Cubic CuNi3In4 from first principles

This crystal was built from NiIn (Pm-3m) by replacing 25% of the Ni by Pd in an ordered pattern, then replacing Pd by Cu.

r2SCAN: meta-GGA DFT, gave the structure
HSE06: hybrid DFT, relaxed for itself
PBEsol: plane-wave DFT, relaxed for itself
MACE-MPA-0: machine-learned potential, relaxed for itself

Computing times, on virtual CPUs of a shared AMD EPYC server
Method | k-points | One run
r2SCAN | 8×8×8 | 43 s on 1 CPU
PBEsol | 8×8×8 | 21 s on 1 CPU
r2SCAN+rVV10 | 8×8×8 | 34 s on 1 CPU
HSE06 | 7×7×7 | 84 s on 8 CPUs
HSE12 | 7×7×7 | 97 s on 8 CPUs
MACE-MPA-0 | n/a | under 1 s on 1 CPU
One run is the wall time to compute the 8-atom cell from scratch, at fixed geometry with those k-points, plus any analysis of its bands, orbitals and charges, which differs between methods.

The properties listed below are for a state with no moment on Ni. HSE06 tends to make a metal's bands too wide and its moments too large, so a GGA is often nearer to measurement. The density of states is a broadened average over interpolated bands, and can be 20% or more from the value at the Fermi level itself.

The crystal is cubic (Im-3m). Its primitive cell in POSCAR format:
CuNi3In4
1.0
3.1354 3.1354 3.1354
-3.1354 3.1354 -3.1354
-3.1354 -3.1354 3.1354
Cu Ni In
1 3 4
Direct
0 0 0
0 0.5 0.5
0.5 0 0.5
0.5 0.5 0
0.5 0 0
0.5 0.5 0.5
0 0 0.5
0 0.5 0

Property | r2SCAN | HSE06 | PBEsol | MACE-MPA-0
Formation energy (eV/atom) | −0.065 | −0.157 | −0.073 | −0.030
Volume per atom (Å³) | 15.41 | 15.49 | 15.19 | 15.95
Bulk modulus (GPa) | n/a | 122 | 130 | 107
Density of states at E_F (states/eV per atom) | 0.34 | 0.22 | 0.36 | n/a
Highest phonon at Γ (cm⁻¹) | 198 | 196 | 200 | 185

It has no band gap in r2SCAN, and the states at the Fermi level are mainly Ni d and In p. It has none in HSE06 or HSE12 either.

At 0 K, r2SCAN finds no imaginary vibration at the zone centre, though MACE-MPA-0 finds a vibration that is very soft or unstable.